Computed properties of Ga2TeP (P4mm)

Ga2TeP was built from In2TeS (Ima2; itself made from InTe by substitution) by replacing In by Hg, then replacing Hg by Ga, then replacing S by P.

How was it computed?
Structure relaxed by PBEsol in the program VASP.

Computing times, on virtual CPUs of a shared server
Method | k-points | One run
PBEsol (VASP) | 7×7×7 | not given
r2SCAN (GPAW) | 7×7×7 | 6.2 min on 4 CPUs
One run is the wall time to compute the 8-atom cell from scratch, at fixed geometry with those k-points, plus any analysis of its bands, orbitals and charges, which differs between methods.

The cell's proportions changed by 34% as it relaxed. A machine-learned potential finds that this structure, once disturbed, distorts and gains at least 26 meV per atom. The density of states is a broadened average over interpolated bands, and can be 20% or more from the value at the Fermi level itself. The formation energy's elemental references include orthorhombic P.

What does the calculation predict?
Formation energy (eV/atom): PBEsol gives −0.084
Volume per atom (Å³): PBEsol gives 21.91
Density of states within 0.4 eV of E_F (states/eV per atom): PBEsol gives 0.16

It has no band gap in PBEsol, and the states at the Fermi level are mainly Ga s and Ga p. The machine-learned potential SevenNet-0 has no result, as it relaxes the crystal to another structure.

Where are the atoms?
The crystal is tetragonal (P4mm). Its 8-atom cell in POSCAR format:
Ga2TeP
1.0
-3.1883 3.1883 4.3106
3.1883 -3.1883 4.3106
3.1883 3.1883 -4.3106
P Ga Te
2 4 2
Direct
0.1384 0.6384 0
0.6383 0.1384 0
0.2681 0.7681 0.5
0.2681 0.2681 0
0.7681 0.2681 0.5
0.7681 0.7681 0
0.8254 0.8254 0.5
0.3254 0.3254 0.5